Relaxed structures: Mn2ZnGa

One point defect at a time was put into Mn2ZnGa: Ga-on-Mn antisite; Ga vacancy; B interstitial. The perfect cell has 32 atoms. Its lattice was held, and the atoms relaxed.

A neutral Ga-on-Mn antisite in Mn2ZnGa (P4/mmm), 32-atom cell, spin-polarized, relaxed in r2SCAN:
{"group": "Immm", "cell": {"a": 7.71, "b": 7.71, "c": 14.737}, "sites": [["Ga", "2a", 0, 0, 0], ["Ga", "8l", 0, 0.2505, 0.3766], ["Ga", "8l", 0, 0.2555, 0.1288], ["Mn", "2b", 0, 0.5, 0.5], ["Mn", "2c", 0, 0, 0.5], ["Mn", "2d", 0, 0.5, 0], ["Mn", "4i", 0, 0, 0.2529], ["Mn", "4j", 0, 0.5, 0.2519], ["Mn", "8k", 0.25, 0.25, 0.25], ["Mn", "8n", 0.2425, 0.244, 0], ["Zn", "8m", 0.2497, 0.5, 0.3722], ["Zn", "8m", 0.2498, 0.5, 0.124]]}

A neutral Ga-on-Mn antisite in Mn2ZnGa (P4/mmm), 32-atom cell, spin-polarized, relaxed in PBEsol:
{"group": "Immm", "cell": {"a": 7.578, "b": 7.578, "c": 14.134}, "sites": [["Ga", "2a", 0, 0, 0], ["Ga", "8l", 0, 0.2502, 0.377], ["Ga", "8l", 0, 0.257, 0.1304], ["Mn", "2b", 0, 0.5, 0.5], ["Mn", "2c", 0, 0, 0.5], ["Mn", "2d", 0, 0.5, 0], ["Mn", "4i", 0, 0, 0.2543], ["Mn", "4j", 0, 0.5, 0.2528], ["Mn", "8k", 0.25, 0.25, 0.25], ["Mn", "8n", 0.2418, 0.245, 0], ["Zn", "8m", 0.2495, 0.5, 0.124], ["Zn", "8m", 0.2497, 0.5, 0.3713]]}

A neutral Ga vacancy in Mn2ZnGa (P4/mmm), 32-atom cell, spin-polarized, relaxed in r2SCAN:
{"group": "I4/mmm", "cell": {"a": 7.71, "c": 14.737}, "sites": [["Ga", "2b", 0, 0, 0.5], ["Ga", "4c", 0, 0.5, 0], ["Ga", "4d", 0, 0.5, 0.25], ["Ga", "4e", 0, 0, 0.2468], ["Mn", "16n", 0, 0.2489, 0.3749], ["Mn", "16n", 0, 0.2513, 0.1239], ["Zn", "8f", 0.25, 0.25, 0.25], ["Zn", "8h", 0.2472, 0.2472, 0]]}

A neutral Ga vacancy in Mn2ZnGa (P4/mmm), 32-atom cell, spin-polarized, relaxed in PBEsol:
{"group": "I4/mmm", "cell": {"a": 7.578, "c": 14.134}, "sites": [["Ga", "2a", 0, 0, 0], ["Ga", "4c", 0, 0.5, 0], ["Ga", "4d", 0, 0.5, 0.25], ["Ga", "4e", 0, 0, 0.2525], ["Mn", "16n", 0, 0.2492, 0.1243], ["Mn", "16n", 0, 0.2502, 0.3758], ["Zn", "8f", 0.25, 0.25, 0.25], ["Zn", "8h", 0.2448, 0.2448, 0.5]]}

A neutral B interstitial in Mn2ZnGa (P4/mmm), 32-atom cell, spin-polarized, relaxed in r2SCAN:
{"group": "I4/mmm", "cell": {"a": 7.71, "c": 14.737}, "sites": [["B", "2b", 0, 0, 0.5], ["Ga", "16m", 0.2499, 0.2499, 0.1262], ["Mn", "8i", 0, 0.2486, 0], ["Mn", "8j", 0, 0.2562, 0.5], ["Mn", "16n", 0, 0.2525, 0.2485], ["Zn", "4e", 0, 0, 0.1255], ["Zn", "4e", 0, 0, 0.3609], ["Zn", "8g", 0, 0.5, 0.1257]]}

A neutral B interstitial in Mn2ZnGa (P4/mmm), 32-atom cell, spin-polarized, relaxed in PBEsol:
{"group": "I4/mmm", "cell": {"a": 7.578, "c": 14.134}, "sites": [["B", "2a", 0, 0, 0], ["Ga", "16m", 0.2499, 0.2499, 0.1255], ["Mn", "8i", 0, 0.2567, 0], ["Mn", "8j", 0, 0.248, 0.5], ["Mn", "16n", 0, 0.2544, 0.252], ["Zn", "4e", 0, 0, 0.1418], ["Zn", "4e", 0, 0, 0.3743], ["Zn", "8g", 0, 0.5, 0.1249]]}
